Relaxed structures: LaMn2Si2N

In LaMn2Si2N, every Mn atom was replaced by Fe, Ni or Zn. Each began in the structure of LaMn2Si2N, and the atoms and the lattice relaxed within its symmetry.

LaZn2Si2N (Cmmm), held on the lattice of LaMn2Si2N, relaxed in PBEsol (VASP):
{"group": "Cmmm", "cell": {"a": 5.583, "b": 5.59, "c": 5.326}, "sites": [["La", "2a", 0, 0, 0], ["N", "2d", 0, 0, 0.5], ["Si", "4l", 0, 0.5, 0.2093], ["Zn", "4f", 0.25, 0.25, 0.5]]}
